Relaxed structures: K4Cu2SbBi

In K4Cu2SbBi, one Cu atom in 8 was replaced by Zn or Hg. All runs used one cell of 32 atoms, in which the atoms and the lattice relaxed.

Zn substituting for Cu in K4Cu2SbBi (Amm2), 1 in 8, relaxed in r2SCAN:
32
Lattice="-6.2736 0 -8.0646 -6.2827 0 8.0718 0 10.6219 0" pbc="T T T"
Bi -6.274 0 -4.587
K -6.283 3.557 -3.963
K -6.283 7.065 -3.963
Cu -8.039 0 -2.695
Cu -4.5 0 -2.702
K -3.148 3.471 -1.481
K -3.148 7.151 -1.481
K -9.399 3.498 -1.44
K -9.399 7.124 -1.44
Sb -9.385 0 -0.505
Sb -3.187 0 -0.542
Bi -6.276 5.311 -0.532
K -0.017 1.729 0.012
K -0.017 8.893 0.012
K -6.274 1.739 0.072
K -6.274 8.882 0.072
Cu -10.814 5.311 1.345
Cu -4.494 5.311 1.35
Cu -1.755 5.311 1.342
Cu -8.06 5.311 1.352
K -3.091 1.859 2.479
K -3.091 8.763 2.479
K -9.466 1.84 2.595
K -9.466 8.782 2.595
Sb -9.441 5.311 3.435
Sb -3.125 5.311 3.44
Bi -6.344 0 3.574
K -6.285 3.59 4.043
K -6.285 7.032 4.043
Zn -4.219 0 5.189
Cu -8.231 0 5.351
Bi -6.289 5.311 7.494

Zn substituting for Cu in K4Cu2SbBi (Amm2), 1 in 8, relaxed in PBEsol:
32
Lattice="-6.2192 0 -7.9658 -6.2271 0 7.972 0 10.5716 0" pbc="T T T"
Bi -6.236 0 -4.574
K -6.231 3.544 -3.931
K -6.231 7.028 -3.931
Cu -7.949 0 -2.653
Cu -4.487 0 -2.676
K -9.319 3.488 -1.406
K -3.116 3.464 -1.444
K -9.319 7.084 -1.406
K -3.116 7.108 -1.444
Sb -3.152 0 -0.553
Sb -9.292 0 -0.493
Bi -6.223 5.286 -0.513
K -6.211 1.747 0.04
K -0.018 1.739 0.009
K -6.211 8.824 0.04
K -0.018 8.832 0.009
Cu -10.684 5.286 1.333
Cu -8.027 5.286 1.338
Cu -4.421 5.286 1.333
Cu -1.773 5.286 1.329
K -3.071 1.877 2.448
K -3.071 8.694 2.448
K -9.385 1.859 2.575
K -9.385 8.713 2.575
Sb -9.358 5.286 3.446
Sb -3.1 5.286 3.447
Bi -6.269 0 3.465
K -6.23 3.575 3.973
K -6.23 6.997 3.973
Zn -4.223 0 5.154
Cu -8.12 0 5.272
Bi -6.232 5.286 7.415

Hg substituting for Cu in K4Cu2SbBi (Amm2), 1 in 8, relaxed in r2SCAN:
32
Lattice="-6.3783 0 -8.1091 -6.2886 0 8.0381 0 10.6204 0" pbc="T T T"
K -6.347 1.737 -8.062
K -6.347 8.883 -8.062
Bi -6.4 0 -4.575
K -6.387 3.567 -3.978
K -6.387 7.053 -3.978
Cu -4.575 0 -2.72
Cu -8.023 0 -2.56
K -9.466 3.477 -1.46
K -3.158 3.495 -1.491
K -9.466 7.144 -1.46
K -3.158 7.125 -1.491
Sb -3.136 0 -0.653
Bi -6.314 5.31 -0.537
Sb -9.358 0 -0.403
K -6.299 1.743 -0.003
K -6.299 8.877 -0.003
Cu -10.911 5.31 1.299
Cu -8.133 5.31 1.32
Cu -4.513 5.31 1.334
Cu -1.754 5.31 1.347
K -3.12 1.865 2.434
K -3.12 8.756 2.434
K -9.616 1.875 2.566
K -9.616 8.746 2.566
Bi -6.579 0 3.197
Sb -9.533 5.31 3.392
Sb -3.147 5.31 3.432
K -6.343 3.558 3.957
K -6.343 7.062 3.957
Hg -4.294 0 5.075
Cu -8.192 0 5.218
Bi -6.277 5.31 7.477

Hg substituting for Cu in K4Cu2SbBi (Amm2), 1 in 8, relaxed in PBEsol:
32
Lattice="-6.2989 0 -8.0185 -6.2196 0 7.9555 0 10.5442 0" pbc="T T T"
Bi -6.326 0 -4.573
K -6.31 3.529 -3.939
K -6.31 7.015 -3.939
Cu -4.554 0 -2.689
Cu -7.889 0 -2.53
K -3.125 3.459 -1.471
K -3.125 7.085 -1.471
K -9.352 3.445 -1.436
K -9.352 7.099 -1.436
Sb -3.123 0 -0.629
Bi -6.242 5.272 -0.539
Sb -9.228 0 -0.388
K -12.492 1.729 -0.043
K -6.221 1.745 0.015
K -12.492 8.815 -0.043
K -6.221 8.799 0.015
Cu -10.781 5.272 1.294
Cu -8.048 5.272 1.313
Cu -4.453 5.272 1.324
Cu -1.734 5.272 1.337
K -3.082 1.863 2.412
K -3.082 8.681 2.412
K -9.502 1.869 2.543
K -9.502 8.675 2.543
Bi -6.49 0 3.173
Sb -9.425 5.272 3.386
Sb -3.109 5.272 3.42
K -6.268 3.528 3.915
K -6.268 7.016 3.915
Hg -4.248 0 5.052
Cu -8.121 0 5.166
Bi -6.208 5.272 7.385
